Ti2NiSi (I-4m2)

This crystal was built from Mn2NiSi (I-4m2) by replacing Mn by Ti.

The geometry is from PBEsol (VASP, 500 eV cutoff) under symmetry constraints. Values from the machine-learned potential PET-OMat-S follow a separate relaxation.

Computing times, on virtual CPUs of a shared server
Method | k-points | One run
PBEsol (VASP) | 15×15×15 | 2.4 min on 2 CPUs
revTPSS (VASP) | 15×15×15 | 15 min on 2 CPUs
PET-OMat-S | n/a | under 1 s on 1 CPU
One run is the wall time to compute the 4-atom cell from scratch, at fixed geometry with those k-points, plus any analysis of its bands, orbitals and charges, which differs between methods.

The cell's proportions changed by 22% as it relaxed. A machine-learned potential finds that this structure, once disturbed, distorts and gains at least 124 meV per atom. The density of states is a broadened average over interpolated bands, and can be 20% or more from the value at the Fermi level itself. The properties listed below are for a state with no moment on Ni. The Fermi velocity is from interpolated bands, which at times puts it 10 to 20% too low.

Method | Formation energy (eV/atom) | Volume per atom (Å³) | Density of states at E_F (states/eV per atom) | Mean Fermi velocity (10⁵ m/s)
PBEsol | −0.534 | 13.56 | 0.96 | 2.1
PET-OMat-S | −0.485 | 14.05 | n/a | n/a

It has no band gap in PBEsol, and the states at the Fermi level are mainly Ti d and Ni d.

At 0 K, PET-OMat-S finds it unstable against strain.

{"space_group": "I-4m2 (No. 119)", "abc_angstrom": [3.592, 3.592, 8.406], "angles": [90, 90, 90], "sites": [["Si", "2c", 0, 0.5, 0.25], ["Ti", "2a", 0, 0, 0], ["Ti", "2d", 0.5, 0, 0.25], ["Ni", "2b", 0, 0, 0.5]]}